Relaxed structures: Cu2CdSiS2Te2

In Cu2CdSiS2Te2, a fraction x of the Cu atoms was replaced by Ag. Every composition used one cell of 16 atoms with 4 of these sites, and the atoms and the lattice relaxed.

Cu2CdSiS2Te2 (Fmm2), relaxed in PBEsol (GPAW):
{"group": "Fmm2", "cell": {"a": 8.105, "b": 8.184, "c": 10.971}, "sites": [["Cd", "4a", 0, 0, 0.7925], ["Cu", "8b", 0.25, 0.25, 0.0008], ["S", "8d", 0.2174, 0, 0.4073], ["Si", "4a", 0, 0, 0.2888], ["Te", "8c", 0, 0.2326, 0.1408]]}

Cu3AgCd2Si2S4Te4 (C2), relaxed in PBEsol (GPAW):
{"group": "C2", "cell": {"a": 8.289, "b": 11.087, "c": 8.157, "beta": 90.94}, "sites": [["Ag", "2a", 0, 0.2543, 0], ["Cd", "4c", 0.2444, 0.4586, 0.2506], ["Cu", "2a", 0, 0.7428, 0], ["Cu", "2b", 0, 0.2528, 0.5], ["Cu", "2b", 0, 0.7473, 0.5], ["S", "4c", 0.232, 0.8503, 0.0353], ["S", "4c", 0.2496, 0.8408, 0.4691], ["Si", "4c", 0.244, 0.961, 0.2552], ["Te", "4c", 0.0132, 0.1045, 0.2617], ["Te", "4c", 0.023, 0.607, 0.7493]]}

CuAgCdSiS2Te2 (C2), relaxed in PBEsol (GPAW):
{"group": "C2", "cell": {"a": 8.203, "b": 11.208, "c": 5.787, "beta": 133.45}, "sites": [["Ag", "2b", 0, 0.001, 0.5], ["Cd", "2a", 0, 0.2105, 0], ["Cu", "2b", 0, 0.4979, 0.5], ["S", "4c", 0.2001, 0.5983, 0.9669], ["Si", "2a", 0, 0.7107, 0], ["Te", "4c", 0.2423, 0.852, 0.4611]]}

CuAg3Cd2Si2S4Te4 (C2), relaxed in PBEsol (GPAW):
{"group": "C2", "cell": {"a": 8.478, "b": 11.469, "c": 8.201, "beta": 90.82}, "sites": [["Ag", "2a", 0, 0.2588, 0], ["Ag", "2b", 0, 0.2502, 0.5], ["Ag", "2b", 0, 0.7408, 0.5], ["Cd", "4c", 0.2451, 0.4628, 0.247], ["Cu", "2a", 0, 0.7466, 0], ["S", "4c", 0.2321, 0.8464, 0.033], ["S", "4c", 0.2479, 0.8564, 0.4663], ["Si", "4c", 0.2428, 0.9607, 0.2464], ["Te", "4c", 0.0148, 0.0977, 0.2474], ["Te", "4c", 0.0256, 0.5986, 0.764]]}

CuAg3Cd2Si2S4Te4 (C2), relaxed in r2SCAN (VASP):
{"group": "C2", "cell": {"a": 8.581, "b": 11.566, "c": 8.305, "beta": 90.95}, "sites": [["Ag", "2a", 0, 0.2603, 0], ["Ag", "2b", 0, 0.2508, 0.5], ["Ag", "2b", 0, 0.7397, 0.5], ["Cd", "4c", 0.2454, 0.4639, 0.2475], ["Cu", "2a", 0, 0.7453, 0], ["S", "4c", 0.23, 0.8478, 0.0362], ["S", "4c", 0.2475, 0.8584, 0.4621], ["Si", "4c", 0.2415, 0.9595, 0.2457], ["Te", "4c", 0.0168, 0.0967, 0.2474], ["Te", "4c", 0.0285, 0.5964, 0.7646]]}

Ag2CdSiS2Te2 (Fmm2), relaxed in HSE06 (VASP):
{"group": "Fmm2", "cell": {"a": 8.244, "b": 8.653, "c": 12.07}, "sites": [["Ag", "8b", 0.25, 0.25, 0.0029], ["Cd", "4a", 0, 0, 0.7812], ["S", "8d", 0.2136, 0, 0.3918], ["Si", "4a", 0, 0, 0.2901], ["Te", "8c", 0, 0.225, 0.1593]]}

Ag2CdSiS2Te2 (Fmm2), relaxed in PBEsol (GPAW):
{"group": "Fmm2", "cell": {"a": 8.17, "b": 8.561, "c": 11.77}, "sites": [["Ag", "8b", 0.25, 0.25, 0.0013], ["Cd", "4a", 0, 0, 0.7846], ["S", "8d", 0.2172, 0, 0.3955], ["Si", "4a", 0, 0, 0.2891], ["Te", "8c", 0, 0.2286, 0.156]]}

Ag2CdSiS2Te2 (Fmm2), relaxed in r2SCAN (VASP):
{"group": "Fmm2", "cell": {"a": 8.268, "b": 8.659, "c": 11.926}, "sites": [["Ag", "8b", 0.25, 0.25, 0.0016], ["Cd", "4a", 0, 0, 0.7834], ["S", "8d", 0.2135, 0, 0.3933], ["Si", "4a", 0, 0, 0.2901], ["Te", "8c", 0, 0.2262, 0.158]]}
